Relaxed structures: GaAs

Films of GaAs with (11-20) faces were cut to different thicknesses. Each has the bulk's composition, and bare surfaces. The in-plane lattice was held at the bulk's, and all atoms relaxed.

The (11-20) surface of GaAs (P63mc), 4.0 Å film, relaxed in PBEsol:
8
Lattice="6.5726 0 0 0 6.9083 0 0 0 14.9949" pbc="T T F"
As 4.229 1.062 6.273
As 0.943 5.846 6.273
Ga 6.445 0.89 7.202
Ga 3.158 6.019 7.202
Ga 3.158 2.565 7.793
Ga 6.445 4.344 7.793
As 0.943 2.392 8.722
As 4.229 4.517 8.722

The (11-20) surface of GaAs (P63mc), 6.0 Å film, relaxed in PBEsol:
12
Lattice="6.5726 0 0 0 6.9083 0 0 0 16.9899" pbc="T T F"
As 4.134 1.301 6.28
As 0.847 5.607 6.28
Ga 6.412 0.802 6.892
Ga 3.126 6.107 6.892
Ga 3.431 2.186 8.495
As 0.926 2.328 8.495
As 4.212 4.581 8.495
Ga 0.144 4.722 8.495
Ga 6.412 0.802 10.098
Ga 3.126 6.107 10.098
As 4.134 1.301 10.71
As 0.847 5.607 10.71

The (11-20) surface of GaAs (P63mc), 8.0 Å film, relaxed in PBEsol:
16
Lattice="6.5726 0 0 0 6.9083 0 0 0 18.9848" pbc="T T F"
As 4.125 1.257 6.283
As 0.839 5.651 6.283
Ga 6.376 0.792 6.992
Ga 3.09 6.116 6.992
Ga 3.376 2.244 8.403
Ga 0.09 4.665 8.403
As 0.898 2.328 8.516
As 4.185 4.581 8.516
As 4.185 1.127 10.469
As 0.898 5.782 10.469
Ga 0.09 1.21 10.582
Ga 3.376 5.698 10.582
Ga 3.09 2.662 11.993
Ga 6.376 4.246 11.993
As 0.839 2.197 12.702
As 4.125 4.711 12.702

The (11-20) surface of GaAs (P63mc), 10.0 Å film, relaxed in PBEsol:
20
Lattice="6.5726 0 0 0 6.9083 0 0 0 20.9798" pbc="T T F"
As 4.105 1.269 6.299
As 0.819 5.639 6.299
Ga 6.357 0.786 6.98
Ga 3.071 6.122 6.98
Ga 3.36 2.24 8.43
Ga 0.074 4.668 8.43
As 0.888 2.337 8.484
As 4.174 4.572 8.484
Ga 0.065 1.168 10.49
As 4.166 1.156 10.49
Ga 3.351 5.741 10.49
As 0.88 5.753 10.49
Ga 3.36 2.24 12.55
As 0.888 2.337 12.495
As 4.174 4.572 12.495
Ga 0.074 4.668 12.55
Ga 6.357 0.786 14
Ga 3.071 6.122 14
As 4.105 1.269 14.681
As 0.819 5.639 14.681
